Relaxed structures: TaNbRu6

Shear strain was applied to TaNbRu6 between [001] and [110]. The strain is the decrease of the right angle between them, in hundredths of a radian. Only the atoms relaxed in the strained cells.

TaNbRu6 (P4/mmm), +1.2% shear strain between [001] and [110], relaxed in r2SCAN (VASP):
{"group": "C2/m", "cell": {"a": 5.482, "b": 5.481, "c": 7.752, "beta": 90.69}, "sites": [["Nb", "2a", 0, 0, 0], ["Ru", "2b", 0, 0.5, 0], ["Ru", "2d", 0, 0.5, 0.5], ["Ru", "8j", 0.2499, 0.25, 0.2502], ["Ta", "2c", 0, 0, 0.5]]}

TaNbRu6 (P4/mmm), +1.2% shear strain between [001] and [110], relaxed in PBEsol (VASP):
{"group": "C2/m", "cell": {"a": 5.449, "b": 5.449, "c": 7.705, "beta": 90.69}, "sites": [["Nb", "2a", 0, 0, 0], ["Ru", "2b", 0, 0.5, 0], ["Ru", "2d", 0, 0.5, 0.5], ["Ru", "8j", 0.25, 0.25, 0.25], ["Ta", "2c", 0, 0, 0.5]]}

TaNbRu6 (P4/mmm), +2.4% shear strain between [001] and [110], relaxed in r2SCAN (VASP):
{"group": "C2/m", "cell": {"a": 5.482, "b": 5.481, "c": 7.752, "beta": 91.38}, "sites": [["Nb", "2a", 0, 0, 0], ["Ru", "2b", 0, 0.5, 0], ["Ru", "2d", 0, 0.5, 0.5], ["Ru", "8j", 0.2499, 0.25, 0.2502], ["Ta", "2c", 0, 0, 0.5]]}

TaNbRu6 (P4/mmm), +2.4% shear strain between [001] and [110], relaxed in PBEsol (VASP):
{"group": "C2/m", "cell": {"a": 5.449, "b": 5.449, "c": 7.705, "beta": 91.38}, "sites": [["Nb", "2a", 0, 0, 0], ["Ru", "2b", 0, 0.5, 0], ["Ru", "2d", 0, 0.5, 0.5], ["Ru", "8j", 0.2499, 0.2499, 0.25], ["Ta", "2c", 0, 0, 0.5]]}

TaNbRu6 (P4/mmm), +3.6% shear strain between [001] and [110], relaxed in r2SCAN (VASP):
{"group": "C2/m", "cell": {"a": 5.482, "b": 5.481, "c": 7.753, "beta": 92.06}, "sites": [["Nb", "2a", 0, 0, 0], ["Ru", "2b", 0, 0.5, 0], ["Ru", "2d", 0, 0.5, 0.5], ["Ru", "8j", 0.2498, 0.2499, 0.2502], ["Ta", "2c", 0, 0, 0.5]]}

TaNbRu6 (P4/mmm), +3.6% shear strain between [001] and [110], relaxed in PBEsol (VASP):
{"group": "C2/m", "cell": {"a": 5.45, "b": 5.449, "c": 7.706, "beta": 92.06}, "sites": [["Nb", "2a", 0, 0, 0], ["Ru", "2b", 0, 0.5, 0], ["Ru", "2d", 0, 0.5, 0.5], ["Ru", "8j", 0.2498, 0.2499, 0.25], ["Ta", "2c", 0, 0, 0.5]]}
